Relaxed structures: LaOs2Al2B

In LaOs2Al2B, every Os atom was replaced by Ir or Pt. Each began in the structure of LaOs2Al2B, and the atoms and the lattice relaxed within its symmetry.

LaOs2Al2B (P4/mmm), relaxed in LDA (Quantum ESPRESSO):
{"group": "P4/mmm", "cell": {"a": 4.182, "c": 5.562}, "sites": [["Al", "2h", 0.5, 0.5, 0.2404], ["B", "1b", 0, 0, 0.5], ["La", "1a", 0, 0, 0], ["Os", "2e", 0, 0.5, 0.5]]}

LaOs2Al2B (P4/mmm), relaxed in MS-PBEl (VASP):
{"group": "P4/mmm", "cell": {"a": 4.224, "c": 5.641}, "sites": [["Al", "2h", 0.5, 0.5, 0.2418], ["B", "1b", 0, 0, 0.5], ["La", "1a", 0, 0, 0], ["Os", "2e", 0, 0.5, 0.5]]}

LaOs2Al2B (P4/mmm), relaxed in vdW-DF (SIESTA):
{"group": "P4/mmm", "cell": {"a": 4.298, "c": 5.704}, "sites": [["Al", "2h", 0.5, 0.5, 0.2398], ["B", "1b", 0, 0, 0.5], ["La", "1a", 0, 0, 0], ["Os", "2e", 0, 0.5, 0.5]]}

LaIr2Al2B (P4/mmm), relaxed in PBEsol (our DFT code):
{"group": "P4/mmm", "cell": {"a": 4.144, "c": 5.78}, "sites": [["Al", "2h", 0.5, 0.5, 0.2283], ["B", "1b", 0, 0, 0.5], ["Ir", "2e", 0, 0.5, 0.5], ["La", "1a", 0, 0, 0]]}

LaIr2Al2B (P4/mmm), relaxed in LDA (Quantum ESPRESSO):
{"group": "P4/mmm", "cell": {"a": 4.127, "c": 5.722}, "sites": [["Al", "2h", 0.5, 0.5, 0.2288], ["B", "1b", 0, 0, 0.5], ["Ir", "2e", 0, 0.5, 0.5], ["La", "1a", 0, 0, 0]]}

LaIr2Al2B (P4/mmm), relaxed in MS-PBEl (VASP):
{"group": "P4/mmm", "cell": {"a": 4.161, "c": 5.811}, "sites": [["Al", "2h", 0.5, 0.5, 0.2304], ["B", "1b", 0, 0, 0.5], ["Ir", "2e", 0, 0.5, 0.5], ["La", "1a", 0, 0, 0]]}

LaIr2Al2B (P4/mmm), relaxed in vdW-DF (SIESTA):
{"group": "P4/mmm", "cell": {"a": 4.259, "c": 5.853}, "sites": [["Al", "2h", 0.5, 0.5, 0.2299], ["B", "1b", 0, 0, 0.5], ["Ir", "2e", 0, 0.5, 0.5], ["La", "1a", 0, 0, 0]]}

LaPt2Al2B (P4/mmm), unstable to distortion according to a learned potential, relaxed in PBEsol (our DFT code):
{"group": "P4/mmm", "cell": {"a": 4.307, "c": 5.58}, "sites": [["Al", "2h", 0.5, 0.5, 0.2358], ["B", "1b", 0, 0, 0.5], ["La", "1a", 0, 0, 0], ["Pt", "2e", 0, 0.5, 0.5]]}

LaPt2Al2B (P4/mmm), unstable to distortion according to a learned potential, relaxed in LDA (Quantum ESPRESSO):
{"group": "P4/mmm", "cell": {"a": 4.28, "c": 5.533}, "sites": [["Al", "2h", 0.5, 0.5, 0.2358], ["B", "1b", 0, 0, 0.5], ["La", "1a", 0, 0, 0], ["Pt", "2e", 0, 0.5, 0.5]]}

LaPt2Al2B (P4/mmm), unstable to distortion according to a learned potential, relaxed in MS-PBEl (VASP):
{"group": "P4/mmm", "cell": {"a": 4.322, "c": 5.61}, "sites": [["Al", "2h", 0.5, 0.5, 0.2378], ["B", "1b", 0, 0, 0.5], ["La", "1a", 0, 0, 0], ["Pt", "2e", 0, 0.5, 0.5]]}

LaPt2Al2B (P4/mmm), unstable to distortion according to a learned potential, relaxed in vdW-DF (SIESTA):
{"group": "P4/mmm", "cell": {"a": 4.425, "c": 5.67}, "sites": [["Al", "2h", 0.5, 0.5, 0.2352], ["B", "1b", 0, 0, 0.5], ["La", "1a", 0, 0, 0], ["Pt", "2e", 0, 0.5, 0.5]]}
